Computed properties of Co4PtCu4 (I4/mmm)

Co4PtCu4 was built from Co4PtNi4 (I4/mmm) by replacing Ni by Cu.

Method
We optimised the atoms and lattice with plane-wave PBEsol in VASP, keeping the symmetry. For comparison we relaxed it with the machine-learned potential MACE-MPA-0.

Computing times, on virtual CPUs of a shared Intel Xeon server
Method | k-points | One run
PBEsol (VASP) | 10×10×10 | not given
MACE-MPA-0 | n/a | under 1 s on 1 CPU
PBEsol+DMFT (w2dynamics) | 10×10×10 | 7.8 min on 8 CPUs
One run is the wall time to compute the 9-atom cell from scratch, at fixed geometry with those k-points, plus any analysis of its bands, orbitals and charges, which differs between methods. DMFT's k-points and times are for primitive cells, which can have fewer atoms, and one run covers its bands and all the iterations of its loop.

The density of states is a broadened average over interpolated bands, and can be 20% or more from the value at the Fermi level itself. Bulk Co4PtCu4 was computed with parallel spins. At its relaxed geometry under PBEsol, one antiparallel start ends about 235 meV per magnetic atom higher, and no other order was tried.

Structure
data_Co4PtCu4
_symmetry_space_group_name_H-M 'I4/mmm'
_symmetry_Int_Tables_number 139
_cell_length_a 7.614
_cell_length_b 7.614
_cell_length_c 3.546
_cell_angle_alpha 90
_cell_angle_beta 90
_cell_angle_gamma 90
loop_
_atom_site_label
_atom_site_fract_x
_atom_site_fract_y
_atom_site_fract_z
Co1 0 0.3451 0
Cu1 0.3286 0.3286 0
Pt1 0 0 0

Stability
At 0 K, MACE-MPA-0 finds no imaginary vibration in a supercell of 72 atoms. In PBEsol it is unstable against its elements.

Properties
Property | PBEsol | MACE-MPA-0
Formation energy (eV/atom) | 0.084 | 0.066
Spin moment per atom (μB) | 0.75 | n/a
Volume per atom (Å³) | 11.42 | 12.05
Bulk modulus (GPa) | n/a | 163
Density of states at E_F (states/eV per atom) | 1.05 | n/a

It has no band gap in PBEsol, and the states at the Fermi level are mainly Co d. Dynamical mean-field theory (PBEsol+DMFT in w2dynamics; U = 7.3 eV and J = 0.88 eV on Co d) describes the paramagnet at 600 K. Such results depend on U and J. The paramagnet is a metal whose quasiparticles are damped, so its mass enhancement is rough. It has a mass enhancement of 2.7 and unscreened d moments of up to 1.1 μB.